Orthorhombic V3Ag from first principles

This crystal was modelled from V3Zn (Cmmm) by replacing Zn by Ag.

Method
Our DFT code relaxed the cell in r2SCAN, with our DFT code's soft PAW datasets, plane waves to 500 eV, Gaussian smearing of 0.1 eV. A copy was also relaxed with the hybrid HSE06 (our DFT code).

Computing times, on virtual CPUs of a shared AMD EPYC server
Method | k-points | One run
r2SCAN (our DFT code) | 16×16×5 | 50 s on 1 CPU
SCAN (VASP) | 16×16×5 | not given
MS-B86bl (VASP) | 16×16×5 | not given
HSE12s (our DFT code) | 13×13×4 | 36 s on 4 CPUs
HSE06 (our DFT code) | 13×13×4 | 41 s on 4 CPUs
One run is the wall time to compute the 4-atom cell from scratch, at fixed geometry with those k-points, plus any analysis of its bands, orbitals and charges, which differs between methods.

The plasma energy is the unscreened one, from the bands' slopes on the Fermi surface, which was sampled on a fine grid of its own, and not on the k-mesh. It is not the plasmon's energy, which is shifted by transitions between bands. Among metals that have been measured, Drude fits to optical data mostly come within 10% of such values for simple and noble metals. They are up to about 40% lower for transition metals and their compounds, and lower still for strongly correlated ones. The mean over directions is a root mean square. The resistivity is only the part that phonons cause in a perfect, ordered crystal, by the Boltzmann equation with harmonic phonons and no thermal expansion. In tests, half of 74 compounds measured 1.1 to 2 times r2SCAN's value, or 1.2 to 2.1 times PBEsol's, in part from their defects. A quarter measured more, carbides often several times as much, and a few about a third less than was computed. With a mean free path under about 3 nm a real metal's resistivity begins to saturate. That is left out, and may be why PBEsol puts titanium's and vanadium's about 25% high. Vanadium's is 60% high in r2SCAN, which makes its coupling too strong. The mean over directions is the inverse of the mean conductivity, and is near a polycrystal's value. HSE06 tends to make a metal's bands too wide and its moments too large, so a GGA is often nearer to measurement.

Structure
The crystal is orthorhombic (Cmmm). Its primitive cell in POSCAR format:
V3Ag
1.0
1.5351 -2.134 0
1.5351 2.134 0
0 0 8.6975
V Ag
3 1
Direct
0 0 0
0.5 0.5 0.2301
0.5 0.5 0.7699
0 0 0.5

Stability
At 0 K, r2SCAN finds no imaginary vibration in a supercell of 200 atoms. In r2SCAN it is unstable against its elements.

Properties
Property | r2SCAN | HSE06
Formation energy (eV/atom) | 0.147 | 0.156
Volume per atom (Å³) | 14.25 | 14.16
Resistivity from phonons at 300 K (mean over directions), in μΩ cm | 41.3 | n/a
Drude plasma energy (mean over directions), in eV | 4.92 | n/a

It has no band gap in r2SCAN, and the states at the Fermi level are mainly V d. It has none in HSE12s or HSE06 either.